Relaxed structures: Zr3AlN

In Zr3AlN, a fraction x of the Al atoms was replaced by Ga. Every composition used one cell of 10 atoms with 2 of these sites, and the atoms and the lattice relaxed.

Zr6AlGaN2 (Amm2), relaxed in PBEsol (VASP):
{"group": "Amm2", "cell": {"a": 8.86, "b": 3.35, "c": 11.399}, "sites": [["Al", "2a", 0, 0, 0.2526], ["Ga", "2b", 0.5, 0, 0.7463], ["N", "4c", 0.2516, 0, 0.9995], ["Zr", "2a", 0, 0, 0.9544], ["Zr", "2b", 0.5, 0, 0.0493], ["Zr", "4c", 0.2068, 0, 0.6263], ["Zr", "4c", 0.297, 0, 0.3729]]}

Zr3GaN (Cmcm), relaxed in PBEsol (VASP):
{"group": "Cmcm", "cell": {"a": 3.363, "b": 11.329, "c": 8.791}, "sites": [["Ga", "4c", 0, 0.2534, 0.25], ["N", "4a", 0, 0, 0], ["Zr", "4c", 0, 0.0505, 0.75], ["Zr", "8f", 0, 0.3731, 0.5475]]}
